Crystal record: KNa2Nb3O9 (P3m1)

This crystal was modelled from KNbO3 (R3m) by replacing 66.7% of the K by Na in an ordered pattern.

Method
PBE: plane-wave DFT (VASP), gave the structure
PBE0@PBE: hybrid DFT (GPAW), at the PBE geometry
MACE-MPA-0: machine-learned potential, relaxed for itself
mBJ: DFT with a model potential (VASP), at the PBE geometry

Computing times, on virtual CPUs of a shared server
Method | k-points | One run
PBE (VASP) | 5×5×3 | not given
mBJ (VASP) | 5×5×3 | not given
PBE0@PBE (GPAW) | 3×3×2 | 3.7 min on 4 CPUs
MACE-MPA-0 | n/a | under 1 s on 1 CPU
One run is the wall time to compute the 15-atom cell from scratch, at fixed geometry with those k-points, plus any analysis of its bands, orbitals and charges, which differs between methods.

Structure
data_KNa2Nb3O9
_symmetry_space_group_name_H-M 'P3m1'
_symmetry_Int_Tables_number 156
_cell_length_a 5.664
_cell_length_b 5.664
_cell_length_c 6.99
_cell_angle_alpha 90
_cell_angle_beta 90
_cell_angle_gamma 120
loop_
_atom_site_label
_atom_site_fract_x
_atom_site_fract_y
_atom_site_fract_z
O1 0.1677 0.3353 0.63
O2 0.3341 0.1671 0.3009
O3 0.501 0.0021 0.9635
K1 0 0 0.9834
Na1 0.6667 0.3333 0.6764
Na2 0.3333 0.6667 0.3493
Nb1 0 0 0.4943
Nb2 0.6667 0.3333 0.1647
Nb3 0.3333 0.6667 0.8292

Nb has 6 O at 1.89 to 2.15 Å.

Properties
Property | Method and value
Band gap (eV) | PBE gives 2.41, PBE0@PBE gives 4.92, mBJ gives 3.17
Formation energy (eV/atom) | PBE gives −2.541, MACE-MPA-0 gives −2.578
Volume per atom (Å³) | PBE gives 12.95, MACE-MPA-0 gives 13.32
Harmonic-mean electron mass (m_e) | PBE gives 0.832

In PBE the gap is indirect; the valence edge is mainly O p; the conduction edge is mainly Nb d.

Stability
At 0 K, MACE-MPA-0 finds it unstable against strain.